Sc3B2N5 (I-4m2)

Sc3B2N5 was built from In3Ga2N5 (I-4m2; itself made from InN by substitution) by replacing In by Sc, then replacing Ga by B.

HSE06: hybrid DFT (VASP), gave the structure
r2SCAN: meta-GGA DFT (VASP), relaxed for itself
PET-MAD-S 1.6: machine-learned potential, relaxed for itself

Computing times, on virtual CPUs of a shared Intel Xeon server
Method | k-points | One run
HSE06 (VASP) | 4×4×4 | 8.5 min on 16 CPUs
r2SCAN (VASP) | 8×8×8 | 3.8 min on 1 CPU
MGGAC (VASP) | 8×8×8 | 3.7 min on 1 CPU
B3PW91 (VASP) | 4×4×4 | 6.6 min on 12 CPUs
PET-MAD-S 1.6 | n/a | under 1 s on 1 CPU
One run is the wall time to compute the 10-atom cell from scratch, at fixed geometry with those k-points, plus any analysis of its bands, orbitals and charges, which differs between methods. Semilocal runs correct the energies, forces and stresses of HSE06 (VASP) for a coarse k-mesh, and a single run's time leaves them out.

A machine-learned potential finds that this structure, once disturbed, distorts and gains at least 557 meV per atom. The HSE06 k-mesh is coarse, which can put its gap about 0.1 eV off.

Property | Method and value
Band gap (eV) | HSE06 gives 1.84, r2SCAN gives 1.03
Formation energy (eV/atom) | HSE06 gives −1.000, r2SCAN gives −1.078, PET-MAD-S 1.6 gives −1.107
Volume per atom (Å³) | HSE06 gives 10.45, r2SCAN gives 10.54, PET-MAD-S 1.6 gives 10.49
Harmonic-mean electron mass (m_e) | r2SCAN gives 0.683

In HSE06 the gap is nearly direct; the conduction edge is mainly Sc d. PBEsol in the program VASP disagrees on the band gap, giving 0.57 eV.

At 0 K, PET-MAD-S 1.6 finds it unstable, with imaginary vibration at the zone centre (down to 139i cm⁻¹).

The crystal is tetragonal (I-4m2). Its primitive cell in extended XYZ format, in Å:
10
Lattice="0 -3.0074 0 -3.0074 0 0 1.5037 -1.5037 -11.5489" pbc="T T T"
N 0 -1.504 -7.412
N -1.504 -3.007 -5.774
N 0 -1.504 -4.137
N -1.504 -3.007 -1.377
N -1.504 -3.007 -10.172
B -1.504 -1.504 -6.6
B 0 -3.007 -4.949
Sc 0 0 0
Sc 0 -3.007 -8.8
Sc -1.504 -1.504 -2.749

Sc has 4 N at 2.04 to 2.05 Å; B has 4 N at 1.71 to 1.72 Å.